Relaxed structures: Ga5Al3P2As6

In Ga5Al3P2As6, one Ga atom in 10 (site 5 of 5) was replaced by Si, Ge or Cd. All runs used one cell of 32 atoms, in which the atoms and the lattice relaxed.

Ga5Al3P2As6 (Pm), relaxed in r2SCAN:
{"group": "Pm", "cell": {"a": 6.883, "b": 3.975, "c": 13.168, "beta": 100.04}, "sites": [["Al", "1a", 0.9993, 0, 0.9948], ["Al", "1b", 0.2439, 0.5, 0.2512], ["Al", "1b", 0.9992, 0.5, 0.4952], ["As", "1a", 0.1845, 0, 0.5617], ["As", "1a", 0.4377, 0, 0.3129], ["As", "1a", 0.6905, 0, 0.0631], ["As", "1b", 0.1842, 0.5, 0.0618], ["As", "1b", 0.4378, 0.5, 0.8129], ["As", "1b", 0.6908, 0.5, 0.5634], ["Ga", "1a", 0.2435, 0, 0.7511], ["Ga", "1a", 0.5004, 0, 0.5019], ["Ga", "1a", 0.7569, 0, 0.2523], ["Ga", "1b", 0.4997, 0.5, 0.0016], ["Ga", "1b", 0.7573, 0.5, 0.7522], ["P", "1a", 0.937, 0, 0.8118], ["P", "1b", 0.9373, 0.5, 0.312]]}

Ga5Al3P2As6 (Pm), relaxed in PBEsol:
{"group": "Pm", "cell": {"a": 6.874, "b": 3.97, "c": 13.147, "beta": 100.04}, "sites": [["Al", "1a", 0.9992, 0, 0.9945], ["Al", "1b", 0.2436, 0.5, 0.2514], ["Al", "1b", 0.9992, 0.5, 0.4949], ["As", "1a", 0.1848, 0, 0.5618], ["As", "1a", 0.4381, 0, 0.313], ["As", "1a", 0.6905, 0, 0.0632], ["As", "1b", 0.1843, 0.5, 0.0618], ["As", "1b", 0.4379, 0.5, 0.8129], ["As", "1b", 0.6908, 0.5, 0.5636], ["Ga", "1a", 0.2434, 0, 0.7513], ["Ga", "1a", 0.5005, 0, 0.502], ["Ga", "1a", 0.7571, 0, 0.2523], ["Ga", "1b", 0.4998, 0.5, 0.0017], ["Ga", "1b", 0.7575, 0.5, 0.7524], ["P", "1a", 0.9367, 0, 0.8115], ["P", "1b", 0.9366, 0.5, 0.3117]]}

Ga5Al3P2As6 (Pm), relaxed in r2SCAN+rVV10:
{"group": "Pm", "cell": {"a": 6.863, "b": 3.963, "c": 13.129, "beta": 100.04}, "sites": [["Al", "1a", 0.9993, 0, 0.9947], ["Al", "1b", 0.244, 0.5, 0.2513], ["Al", "1b", 0.9992, 0.5, 0.4952], ["As", "1a", 0.1847, 0, 0.5618], ["As", "1a", 0.4379, 0, 0.313], ["As", "1a", 0.6905, 0, 0.0631], ["As", "1b", 0.1843, 0.5, 0.0618], ["As", "1b", 0.4378, 0.5, 0.8129], ["As", "1b", 0.6908, 0.5, 0.5635], ["Ga", "1a", 0.2436, 0, 0.7511], ["Ga", "1a", 0.5005, 0, 0.5019], ["Ga", "1a", 0.7568, 0, 0.2523], ["Ga", "1b", 0.4997, 0.5, 0.0016], ["Ga", "1b", 0.7572, 0.5, 0.7522], ["P", "1a", 0.9369, 0, 0.8117], ["P", "1b", 0.937, 0.5, 0.3119]]}

Ga5Al3P2As6 (Pm), relaxed in HSE06:
{"group": "Pm", "cell": {"a": 6.893, "b": 3.982, "c": 13.2, "beta": 100.03}, "sites": [["Al", "1a", 0.9992, 0, 0.9947], ["Al", "1b", 0.2435, 0.5, 0.2512], ["Al", "1b", 0.9992, 0.5, 0.495], ["As", "1a", 0.1842, 0, 0.5616], ["As", "1a", 0.4374, 0, 0.3127], ["As", "1a", 0.6909, 0, 0.0632], ["As", "1b", 0.1838, 0.5, 0.0619], ["As", "1b", 0.4378, 0.5, 0.8129], ["As", "1b", 0.6911, 0.5, 0.5634], ["Ga", "1a", 0.2434, 0, 0.7511], ["Ga", "1a", 0.5002, 0, 0.5017], ["Ga", "1a", 0.7573, 0, 0.2524], ["Ga", "1b", 0.4998, 0.5, 0.0017], ["Ga", "1b", 0.7576, 0.5, 0.7523], ["P", "1a", 0.9371, 0, 0.8121], ["P", "1b", 0.9376, 0.5, 0.3122]]}

Si substituting for Ga (site 5 of 5) in Ga5Al3P2As6 (Pm), 1 in 10, relaxed in r2SCAN:
32
Lattice="-6.845 4.0062 0.0174 -6.845 -4.0062 0.0174 4.5306 0 12.8798" pbc="T T T"
Ga -3.425 -1.99 0.059
Ga -3.425 1.99 0.059
As -5.737 -2.008 0.801
As -2.265 0 0.841
As -5.737 2.008 0.801
As -9.109 0 0.915
Al -5.758 -1.982 3.238
Al -5.758 1.982 3.238
Si -9.018 0 3.318
Ga -2.235 0 3.295
P -8.031 -1.967 4.006
As -11.367 0 4.017
As -4.586 0 4.035
P -8.031 1.967 4.006
Al -8.009 -1.991 6.39
Al -8.009 1.991 6.39
Ga -11.407 0 6.486
Ga -4.591 0 6.476
As -0.041 0 7.193
As -3.431 -1.998 7.265
As -6.895 0 7.256
As -3.431 1.998 7.265
Ga -3.401 -2.001 9.709
Ga -6.912 0 9.708
Ga -0.062 0 9.679
Ga -3.401 2.001 9.709
As -5.727 -1.996 10.508
P -9.162 0 10.482
P -2.318 0 10.476
As -5.727 1.996 10.508
Al -9.16 0 12.845
Al -2.298 0 12.846

Si substituting for Ga (site 5 of 5) in Ga5Al3P2As6 (Pm), 1 in 10, relaxed in PBEsol:
32
Lattice="-6.8375 4.0011 0.017 -6.8375 -4.0011 0.017 4.5263 0 12.8594" pbc="T T T"
Ga -3.421 -1.987 0.061
Ga -3.421 1.987 0.061
As -5.731 -2.005 0.797
As -2.263 0 0.842
As -5.731 2.005 0.797
As -9.101 0 0.911
Al -5.754 -1.98 3.233
Al -5.754 1.98 3.233
Si -9.009 0 3.31
Ga -2.235 0 3.291
P -8.024 -1.965 3.998
As -11.351 0 4.009
As -4.579 0 4.032
P -8.024 1.965 3.998
Al -7.999 -1.988 6.378
Al -7.999 1.988 6.378
Ga -11.391 0 6.475
Ga -4.586 0 6.47
As -6.886 0 7.248
As -0.038 0 7.182
As -3.427 -1.995 7.256
As -3.427 1.995 7.256
Ga -3.394 -1.999 9.697
Ga -6.904 0 9.697
Ga -0.061 0 9.664
Ga -3.394 1.999 9.697
As -5.719 -1.994 10.492
P -9.152 0 10.458
P -2.314 0 10.452
As -5.719 1.994 10.492
Al -9.15 0 12.818
Al -2.296 0 12.82

Si substituting for Ga (site 5 of 5) in Ga5Al3P2As6 (Pm), 1 in 10, relaxed in r2SCAN+rVV10:
32
Lattice="-6.8244 3.9946 0.0179 -6.8244 -3.9946 0.0179 4.5158 0 12.8378" pbc="T T T"
Ga -3.415 -1.984 0.058
Ga -3.415 1.984 0.058
As -5.719 -2.002 0.798
As -2.259 0 0.838
As -5.719 2.002 0.798
As -9.083 0 0.91
Al -5.741 -1.977 3.228
Al -5.741 1.977 3.228
Si -8.995 0 3.306
Ga -2.232 0 3.284
P -8.008 -1.963 3.993
As -11.333 0 4.007
As -4.572 0 4.024
P -8.008 1.963 3.993
Al -7.985 -1.985 6.371
Al -7.985 1.985 6.371
Ga -11.371 0 6.469
Ga -4.577 0 6.459
As -3.421 -1.992 7.243
As -6.874 0 7.235
As -0.039 0 7.171
As -3.421 1.992 7.243
Ga -0.061 0 9.649
Ga -3.391 -1.996 9.679
Ga -6.892 0 9.679
Ga -3.391 1.996 9.679
P -9.136 0 10.446
P -2.311 0 10.439
As -5.71 -1.991 10.474
As -5.71 1.991 10.474
Al -9.134 0 12.803
Al -2.292 0 12.802

Si substituting for Ga (site 5 of 5) in Ga5Al3P2As6 (Pm), 1 in 10, relaxed in HSE06:
32
Lattice="-6.8883 3.9915 0.0031 -6.8883 -3.9915 0.0031 4.5862 0 12.918" pbc="T T T"
Ga -3.449 -1.99 0.055
Ga -3.449 1.99 0.055
As -5.769 -2.001 0.795
As -2.268 0 0.828
As -5.769 2.001 0.795
As -9.157 0 0.908
Al -5.798 -1.983 3.234
Al -5.798 1.983 3.234
Si -9.102 0 3.311
Ga -2.247 0 3.281
P -8.057 -1.959 4
As -11.454 0 4.003
As -4.601 0 4.025
P -8.057 1.959 4
Al -8.044 -1.988 6.385
Al -8.044 1.988 6.385
Ga -11.471 0 6.475
Ga -4.601 0 6.473
As -0.024 0 7.217
As -3.43 -1.992 7.271
As -6.917 0 7.254
As -3.43 1.992 7.271
Ga -3.403 -1.993 9.723
Ga -6.939 0 9.713
Ga -0.048 0 9.706
Ga -3.403 1.993 9.723
As -5.74 -1.988 10.52
P -9.194 0 10.487
P -2.311 0 10.504
As -5.74 1.988 10.52
Al -9.184 0 12.851
Al -2.287 0 12.879

Ge substituting for Ga (site 5 of 5) in Ga5Al3P2As6 (Pm), 1 in 10, relaxed in r2SCAN:
32
Lattice="-6.9024 3.9891 0.0002 -6.9024 -3.9891 0.0002 4.6012 0 12.9722" pbc="T T T"
Ga -3.457 -1.986 0.02
Ga -3.457 1.986 0.02
As -5.773 -1.996 0.796
As -9.184 0 0.803
As -2.275 0 0.816
As -5.773 1.996 0.796
Al -5.802 -1.984 3.251
Ge -9.168 0 3.305
Ga -2.255 0 3.269
Al -5.802 1.984 3.251
P -8.029 -2.035 4.055
As -11.576 0 4.072
As -4.599 0 4.051
P -8.029 2.035 4.055
Al -8.04 -2.001 6.429
Al -8.04 2.001 6.429
Ga -4.603 0 6.505
Ga 2.295 0 6.525
As -3.428 -1.993 7.303
As -6.92 0 7.278
As -0.018 0 7.299
As -3.428 1.993 7.303
Ga -6.948 0 9.742
Ga -3.406 -1.993 9.758
Ga -0.047 0 9.752
Ga -3.406 1.993 9.758
As -5.75 -1.992 10.544
P -9.205 0 10.524
P -2.307 0 10.533
As -5.75 1.992 10.544
Al -9.194 0 12.897
Al -2.286 0 12.905

Ge substituting for Ga (site 5 of 5) in Ga5Al3P2As6 (Pm), 1 in 10, relaxed in PBEsol:
32
Lattice="-6.8931 3.9835 -0.0004 -6.8931 -3.9835 -0.0004 4.5962 0 12.9562" pbc="T T T"
Ga -3.452 -1.982 0.02
Ga -3.452 1.982 0.02
As -5.765 -1.995 0.794
As -9.173 0 0.804
As -2.272 0 0.816
As -5.765 1.995 0.794
Al -5.797 -1.976 3.246
Al -5.797 1.976 3.246
Ge -9.153 0 3.296
Ga -2.252 0 3.264
P -8.026 -2.024 4.045
P -8.026 2.024 4.045
As -11.552 0 4.068
As -4.59 0 4.051
Al -8.029 -1.994 6.418
Al -8.029 1.994 6.418
Ga -4.595 0 6.5
Ga 2.296 0 6.52
As -3.423 -1.989 7.298
As -6.907 0 7.272
As -0.016 0 7.288
As -3.423 1.989 7.298
Ga -6.938 0 9.732
Ga -0.047 0 9.742
Ga -3.4 -1.991 9.75
Ga -3.4 1.991 9.75
As -5.741 -1.989 10.531
P -9.193 0 10.503
P -2.304 0 10.515
As -5.741 1.989 10.531
Al -9.182 0 12.871
Al -2.28 0 12.884

Ge substituting for Ga (site 5 of 5) in Ga5Al3P2As6 (Pm), 1 in 10, relaxed in r2SCAN+rVV10:
32
Lattice="-6.8814 3.9769 -0.0001 -6.8814 -3.9769 -0.0001 4.5878 0 12.9288" pbc="T T T"
Ga -3.446 -1.981 0.021
Ga -3.446 1.981 0.021
As -5.754 -1.99 0.792
As -9.156 0 0.804
As -2.269 0 0.814
As -5.754 1.99 0.792
Al -5.784 -1.977 3.239
Al -5.784 1.977 3.239
Ge -9.14 0 3.295
Ga -2.249 0 3.259
P -8.007 -2.027 4.038
As -4.584 0 4.038
P -8.007 2.027 4.038
As -11.538 0 4.057
Al -8.016 -1.995 6.407
Al -8.016 1.995 6.407
Ga -4.589 0 6.484
Ga 2.289 0 6.503
As -3.418 -1.987 7.279
As -6.898 0 7.255
As -0.016 0 7.275
As -3.418 1.987 7.279
Ga -3.396 -1.987 9.725
Ga -6.926 0 9.71
Ga -0.046 0 9.721
Ga -3.396 1.987 9.725
As -5.732 -1.986 10.509
P -9.178 0 10.485
P -2.3 0 10.496
As -5.732 1.986 10.509
Al -9.165 0 12.852
Al -2.278 0 12.861

Ge substituting for Ga (site 5 of 5) in Ga5Al3P2As6 (Pm), 1 in 10, relaxed in HSE06:
32
Lattice="-6.9067 4.0025 0.003 -6.9067 -4.0025 0.003 4.5988 0 12.9861" pbc="T T T"
Ga -3.46 -1.997 0.028
Ga -3.46 1.997 0.028
As -5.784 -2.005 0.797
As -9.189 0 0.83
As -2.279 0 0.814
As -5.784 2.005 0.797
Al -5.81 -2 3.253
Ge -9.154 0 3.337
Ga -2.26 0 3.269
Al -5.81 2 3.253
As -4.613 0 4.048
P -8.036 -2.058 4.06
As -11.571 0 4.071
P -8.036 2.058 4.06
Al -8.047 -2.015 6.435
Al -8.047 2.015 6.435
Ga -4.612 0 6.508
Ga 2.295 0 6.527
As -3.432 -1.998 7.31
As -6.934 0 7.284
As -0.021 0 7.313
As -3.432 1.998 7.31
Ga -3.409 -1.999 9.772
Ga -6.957 0 9.754
Ga -0.048 0 9.776
Ga -3.409 1.999 9.772
P -9.216 0 10.539
As -5.756 -1.995 10.563
P -2.313 0 10.553
As -5.756 1.995 10.563
Al -9.209 0 12.912
Al -2.298 0 12.925

Cd substituting for Ga (site 5 of 5) in Ga5Al3P2As6 (Pm), 1 in 10, relaxed in r2SCAN:
32
Lattice="-6.8803 3.9984 0.0046 -6.8803 -3.9984 0.0046 4.5784 0 13.0599" pbc="T T T"
As -9.164 0 0.717
As -5.758 -1.996 0.811
As -2.283 0 0.834
As -5.758 1.996 0.811
Al -5.784 -2.006 3.285
Cd -9.089 0 3.293
Ga -2.228 0 3.309
Al -5.784 2.006 3.285
P -7.983 -2.098 4.14
As -11.554 0 4.149
As -4.586 0 4.088
P -7.983 2.098 4.14
Al -8.014 -2.018 6.482
Ga -4.595 0 6.546
Al -8.014 2.018 6.482
Ga 2.266 0 6.56
As -6.909 0 7.343
As -3.43 -1.999 7.365
As -0.03 0 7.392
As -3.43 1.999 7.365
Ga -3.403 -1.999 9.824
Ga -6.934 0 9.811
Ga -0.055 0 9.815
Ga -3.403 1.999 9.824
As -5.749 -2.008 10.609
P -9.187 0 10.615
P -2.298 0 10.593
As -5.749 2.008 10.609
Al -9.178 0 13.004
Al -2.3 0 12.967
Ga 1.134 -1.999 13.053
Ga 1.134 1.999 13.053

Cd substituting for Ga (site 5 of 5) in Ga5Al3P2As6 (Pm), 1 in 10, relaxed in PBEsol:
32
Lattice="-6.8658 3.9912 0.0054 -6.8658 -3.9912 0.0054 4.567 0 13.0363" pbc="T T T"
As -9.144 0 0.735
As -5.745 -1.992 0.811
As -2.28 0 0.834
As -5.745 1.992 0.811
Al -5.775 -2.005 3.284
Cd -9.065 0 3.296
Ga -2.224 0 3.303
Al -5.775 2.005 3.284
P -7.976 -2.088 4.125
As -11.512 0 4.139
As -4.576 0 4.082
P -7.976 2.088 4.125
Al -7.998 -2.015 6.465
Ga -4.585 0 6.535
Ga 2.26 0 6.544
Al -7.998 2.015 6.465
As -6.896 0 7.332
As -3.424 -1.996 7.354
As -0.03 0 7.381
As -3.424 1.996 7.354
Ga -3.396 -1.996 9.808
Ga -6.923 0 9.795
Ga -0.057 0 9.801
Ga -3.396 1.996 9.808
As -5.738 -2.003 10.593
P -9.17 0 10.593
P -2.297 0 10.571
As -5.738 2.003 10.593
Al -2.298 0 12.941
Ga 1.131 -1.997 13.032
Al -9.16 0 12.978
Ga 1.131 1.997 13.032

Cd substituting for Ga (site 5 of 5) in Ga5Al3P2As6 (Pm), 1 in 10, relaxed in r2SCAN+rVV10:
32
Lattice="-6.8585 3.9861 0.0048 -6.8585 -3.9861 0.0048 4.5634 0 13.0214" pbc="T T T"
As -9.136 0 0.715
As -5.739 -1.989 0.808
As -2.277 0 0.831
As -5.739 1.989 0.808
Al -5.764 -1.999 3.275
Cd -9.061 0 3.283
Ga -2.223 0 3.298
Al -5.764 1.999 3.275
P -7.959 -2.092 4.126
As -11.514 0 4.139
As -4.571 0 4.078
P -7.959 2.092 4.126
Al -7.989 -2.012 6.464
Ga -4.58 0 6.528
Ga 2.259 0 6.542
Al -7.989 2.012 6.464
As -3.42 -1.993 7.345
As -6.887 0 7.323
As -3.42 1.993 7.345
As -0.03 0 7.372
Ga -3.393 -1.993 9.795
Ga -6.912 0 9.783
Ga -0.055 0 9.787
Ga -3.393 1.993 9.795
As -5.731 -2.002 10.578
P -9.159 0 10.582
P -2.292 0 10.56
As -5.731 2.002 10.578
Al -2.293 0 12.929
Ga 1.13 -1.992 13.014
Al -9.149 0 12.965
Ga 1.13 1.992 13.014

Cd substituting for Ga (site 5 of 5) in Ga5Al3P2As6 (Pm), 1 in 10, relaxed in HSE06:
32
Lattice="-6.8987 3.9986 0.0029 -6.8987 -3.9986 0.0029 4.5937 0 13.0989" pbc="T T T"
As -9.183 0 0.72
As -5.775 -1.995 0.812
As -2.285 0 0.835
As -5.775 1.995 0.812
Al -5.804 -2.005 3.29
Cd -9.114 0 3.299
Ga -2.234 0 3.315
Al -5.804 2.005 3.29
As -4.599 0 4.099
P -8.001 -2.097 4.153
As -11.587 0 4.158
P -8.001 2.097 4.153
Al -8.034 -2.019 6.496
Al -8.034 2.019 6.496
Ga -4.607 0 6.563
Ga 2.274 0 6.578
As -3.432 -1.999 7.387
As -6.926 0 7.363
As -0.027 0 7.412
As -3.432 1.999 7.387
Ga -6.952 0 9.838
Ga -0.055 0 9.843
Ga -3.408 -1.999 9.855
Ga -3.408 1.999 9.855
As -5.759 -2.008 10.639
P -9.207 0 10.647
P -2.299 0 10.625
As -5.759 2.008 10.639
Al -9.201 0 13.038
Al -2.307 0 13.001
Ga 1.137 -2 13.091
Ga 1.137 2 13.091
